Relaxed structures: SiC

Shear strain was applied to SiC between [001] and [110]. The strain is the decrease of the right angle between them, in hundredths of a radian. Only the atoms relaxed in the strained cells.

SiC (F-43m), relaxed in PBE+D2 (Quantum ESPRESSO):
{"group": "F-43m", "cell": {"a": 4.354}, "sites": [["C", "4a", 0, 0, 0], ["Si", "4c", 0.25, 0.25, 0.25]]}

SiC (F-43m), +1.8% shear strain between [001] and [110], relaxed in PBEsol (VASP):
{"group": "Cm", "cell": {"a": 5.294, "b": 3.082, "c": 3.082, "beta": 124.58}, "sites": [["C", "2a", 0.5, 0.5, 0.0013], ["Si", "2a", 0.25, 0, 0.7487]]}

SiC (F-43m), +1.8% shear strain between [001] and [110], relaxed in PBE+D2 (Quantum ESPRESSO):
{"group": "Cm", "cell": {"a": 5.287, "b": 3.078, "c": 3.079, "beta": 124.58}, "sites": [["C", "2a", 0, 0, 0.9988], ["Si", "2a", 0.25, 0.5, 0.2512]]}

SiC (F-43m), +3.6% shear strain between [001] and [110], relaxed in PBEsol (VASP):
{"group": "Cm", "cell": {"a": 5.248, "b": 3.082, "c": 3.083, "beta": 123.88}, "sites": [["C", "2a", 0.4998, 0.5, 0.0024], ["Si", "2a", 0.2501, 0, 0.7476]]}

SiC (F-43m), +3.6% shear strain between [001] and [110], relaxed in PBE+D2 (Quantum ESPRESSO):
{"group": "Cm", "cell": {"a": 5.242, "b": 3.078, "c": 3.079, "beta": 123.88}, "sites": [["C", "2a", 0.0001, 0, 0.9976], ["Si", "2a", 0.2499, 0.5, 0.2524]]}

SiC (F-43m), +5.4% shear strain between [001] and [110], relaxed in PBEsol (VASP):
{"group": "Cm", "cell": {"a": 5.203, "b": 3.082, "c": 3.083, "beta": 123.19}, "sites": [["C", "2a", 0.4997, 0.5, 0.0036], ["Si", "2a", 0.2503, 0, 0.7464]]}

SiC (F-43m), +5.4% shear strain between [001] and [110], relaxed in PBE+D2 (Quantum ESPRESSO):
{"group": "Cm", "cell": {"a": 5.197, "b": 3.078, "c": 3.08, "beta": 123.19}, "sites": [["C", "2a", 0.0003, 0, 0.9965], ["Si", "2a", 0.2497, 0.5, 0.2535]]}
